Crystal record: GaVSe4 (Pnc2)

This crystal was built from GaVO4 (Pnc2) by replacing O by Se.

Method
The geometry is from PBEsol (our DFT code, 420 eV cutoff) under symmetry constraints. Values from the hybrid HSE06 (our DFT code) and the machine-learned potential PET-OMAD-S follow a separate relaxation.

Computing times, on virtual CPUs of a shared AMD EPYC server
Method | k-points | One run
PBEsol (our DFT code) | 6×6×5 | 1.8 min on 1 CPU
r2SCAN (our DFT code) | 6×6×5 | 1.7 min on 1 CPU
MGGAC (VASP) | 6×6×5 | not given
HSE06 (our DFT code) | 6×6×5 | 86 s on 12 CPUs
PET-OMAD-S | n/a | under 1 s on 1 CPU
PBEsol+DMFT (w2dynamics) | 6×6×6 | not given
One run is the wall time to compute the 12-atom cell from scratch, at fixed geometry with those k-points, plus any analysis of its bands, orbitals and charges, which differs between methods. DMFT's k-points and times are for primitive cells, which can have fewer atoms, and one run covers its bands and all the iterations of its loop.

HSE06 tends to make a metal's bands too wide and its moments too large, so a GGA is often nearer to measurement. The density of states is a broadened average over interpolated bands, and can be 20% or more from the value at the Fermi level itself.

Properties
Formation energy (eV/atom): PBEsol gives −0.424, HSE06 gives −0.409
Volume per atom (Å³): PBEsol gives 20.23, HSE06 gives 20.62, PET-OMAD-S gives 20.08
Bulk modulus (GPa): PBEsol gives 78, PET-OMAD-S gives 75
Density of states within 0.4 eV of E_F (states/eV per atom): PBEsol gives 0.58, HSE06 gives 0.30
Shear modulus (GPa): PBEsol gives 31, PET-OMAD-S gives 30
Debye temperature from elasticity (K): PBEsol gives 278, PET-OMAD-S gives 274

It has no band gap in PBEsol, and the states at the Fermi level are mainly V d and Se p. It has none in HSE06 either. The hybrid HSE12s in the program VASP has no result, as it failed a test of convergence. Dynamical mean-field theory (PBEsol+DMFT in w2dynamics; U = 5.8 eV and J = 0.64 eV on V d; a static U of 3 eV on Se p) describes the paramagnet at 600 K. Such results depend on U and J, and some true Mott insulators stay metals. The paramagnet is a Fermi liquid. It has a mass enhancement of 1.5 and unscreened d moments of up to 0.7 μB.

Stability
At 0 K, PBEsol finds no imaginary vibration at the zone centre.

Structure
data_GaVSe4
_symmetry_space_group_name_H-M 'Pnc2'
_symmetry_Int_Tables_number 30
_cell_length_a 6.408
_cell_length_b 5.279
_cell_length_c 7.176
_cell_angle_alpha 90
_cell_angle_beta 90
_cell_angle_gamma 90
loop_
_atom_site_label
_atom_site_fract_x
_atom_site_fract_y
_atom_site_fract_z
Se1 0.2012 0.268 0.2701
Se2 0.6649 0.2662 0.0594
V1 0.5 0 0.2998
Ga1 0 0 0.0307